Monoclinic Zn2In2PNO2 from first principles

Zn2In2PNO2 was derived from ZnInNO (Pmc21) by replacing 50% of the N by P in an ordered pattern.

The geometry is from r2SCAN (VASP, 520 eV cutoff) under symmetry constraints. Values from PBEsol (VASP) and the machine-learned potential SevenNet-l3i5 follow a separate relaxation.

Computing times, on virtual CPUs of a shared Intel Xeon server
Method | k-points | One run
r2SCAN (VASP) | 11×7×7 | not given
r2SCAN (GPAW) | 11×7×7 | 9.5 min on 8 CPUs
PBEsol (VASP) | 11×7×7 | not given
SCAN+rVV10 (VASP) | 11×7×7 | not given
r2SCAN+D3(BJ) (VASP) | 11×7×7 | not given
HSE06 (VASP) | 10×6×6 | not given
SevenNet-l3i5 | n/a | under 1 s on 1 CPU
One run is the wall time to compute the 8-atom cell from scratch, at fixed geometry with those k-points, plus any analysis of its bands, orbitals and charges, which differs between methods. HSE06 (VASP) takes its exact exchange from every second k-point along each axis.

The formation energy's elemental references include orthorhombic P. The density of states is a broadened average over interpolated bands, and can be 20% or more from the value at the Fermi level itself.

The crystal is monoclinic (Pm). Its primitive cell in extended XYZ format, in Å:
8
Lattice="3.6505 0 0 0 6.0503 -0.0625 0 -0.0589 5.6965" pbc="T T T"
P 1.825 1.821 5.084
N 1.825 4.207 2.255
O 0 0.901 2.162
O 0 4.986 4.98
Zn 0 0.835 0.139
Zn 0 4.963 2.85
In 1.825 2.047 2.617
In 1.825 4.23 0.101

At 0 K, SevenNet-l3i5 finds no imaginary vibration in a supercell of 64 atoms. Its r2SCAN energy of mixing from ZnInNO and ZnInPO in the Pmc21 structure is +68 meV/atom.

Formation energy (eV/atom): r2SCAN gives −0.791, PBEsol gives −0.660, SevenNet-l3i5 gives −0.639
Volume per atom (Å³): r2SCAN gives 15.73, PBEsol gives 15.62, SevenNet-l3i5 gives 16.25
Bulk modulus (GPa): SevenNet-l3i5 gives 91
Density of states within 0.4 eV of E_F (states/eV per atom): r2SCAN gives 0.06, PBEsol gives 0.08

It has no band gap in r2SCAN.